Relaxed structures: Zr2GeSiO8

Hydrostatic pressure was applied to Zr2GeSiO8. The atoms and the lattice relaxed at each pressure.

Zr2GeSiO8 (R3m), at 1.5 GPa, relaxed in PBE (VASP):
{"group": "R3m", "cell": {"a": 5.919, "c": 29.112}, "sites": [["Ge", "3a", 0, 0, 0.1261], ["O", "3a", 0, 0, 0.186], ["O", "3a", 0, 0, 0.6802], ["O", "9b", 0.1749, 0.3498, 0.7718], ["O", "9b", 0.1822, 0.3644, 0.2728], ["Si", "3a", 0, 0, 0.6242], ["Zr", "3a", 0, 0, 0.2525], ["Zr", "3a", 0, 0, 0.7473]]}

Zr2GeSiO8 (R3m), at 3 GPa, relaxed in PBE (VASP):
{"group": "R3m", "cell": {"a": 5.891, "c": 28.978}, "sites": [["Ge", "3a", 0, 0, 0.1262], ["O", "3a", 0, 0, 0.1861], ["O", "3a", 0, 0, 0.6801], ["O", "9b", 0.1749, 0.3498, 0.7718], ["O", "9b", 0.1822, 0.3644, 0.2727], ["Si", "3a", 0, 0, 0.6241], ["Zr", "3a", 0, 0, 0.2526], ["Zr", "3a", 0, 0, 0.7472]]}

Zr2GeSiO8 (R3m), at 6 GPa, relaxed in PBE (VASP):
{"group": "R3m", "cell": {"a": 5.838, "c": 28.735}, "sites": [["Ge", "3a", 0, 0, 0.1263], ["O", "3a", 0, 0, 0.1861], ["O", "3a", 0, 0, 0.6801], ["O", "9b", 0.1748, 0.3496, 0.7719], ["O", "9b", 0.1822, 0.3644, 0.2726], ["Si", "3a", 0, 0, 0.624], ["Zr", "3a", 0, 0, 0.2526], ["Zr", "3a", 0, 0, 0.7471]]}
